Relaxed structures: Ru2Br3I3

Biaxial strain was applied to Ru2Br3I3 in the (100) plane. Positive strain is tensile. Indices refer to the conventional cell of the ordered crystal (Amm2). On the hexagonal axes of the simpler crystal in which Br and I aren't told apart, (100) is of the type {0001}. The atoms and the rest of the lattice relaxed, so that the only stress is the imposed one.

Ru2Br3I3 (Amm2), -0.8% biaxial strain in the (100) plane, relaxed in PBE+D3(BJ) (GPAW):
{"group": "Amm2", "cell": {"a": 5.987, "b": 11.409, "c": 6.63}, "sites": [["Br", "2a", 0, 0, 0.3132], ["Br", "4e", 0.5, 0.1545, 0.1618], ["I", "2b", 0.5, 0, 0.6707], ["I", "4d", 0, 0.1677, 0.8435], ["Ru", "4c", 0.2515, 0, 0.0027]]}

Ru2Br3I3 (Amm2), +0.8% biaxial strain in the (100) plane, relaxed in PBE+D3(BJ) (GPAW):
{"group": "Amm2", "cell": {"a": 5.962, "b": 11.593, "c": 6.737}, "sites": [["Br", "2a", 0, 0, 0.3089], ["Br", "4e", 0.5, 0.152, 0.1599], ["I", "2b", 0.5, 0, 0.6747], ["I", "4d", 0, 0.1661, 0.8456], ["Ru", "4c", 0.2508, 0, 0.0027]]}

Ru2Br3I3 (Amm2), +1.6% biaxial strain in the (100) plane, relaxed in PBE+D3(BJ) (GPAW):
{"group": "Amm2", "cell": {"a": 5.953, "b": 11.685, "c": 6.79}, "sites": [["Br", "2a", 0, 0, 0.3068], ["Br", "4e", 0.5, 0.1508, 0.1589], ["I", "2b", 0.5, 0, 0.6768], ["I", "4d", 0, 0.1653, 0.8466], ["Ru", "4c", 0.2504, 0, 0.0026]]}

Ru2Br3I3 (Amm2), +1.6% biaxial strain in the (100) plane, other dimensions held, relaxed in PBE+D3(BJ) (GPAW):
{"group": "Amm2", "cell": {"a": 5.974, "b": 11.685, "c": 6.79}, "sites": [["Br", "2a", 0, 0, 0.3064], ["Br", "4e", 0.5, 0.1506, 0.1586], ["I", "2b", 0.5, 0, 0.6774], ["I", "4d", 0, 0.1651, 0.8468], ["Ru", "4c", 0.2504, 0, 0.0026]]}
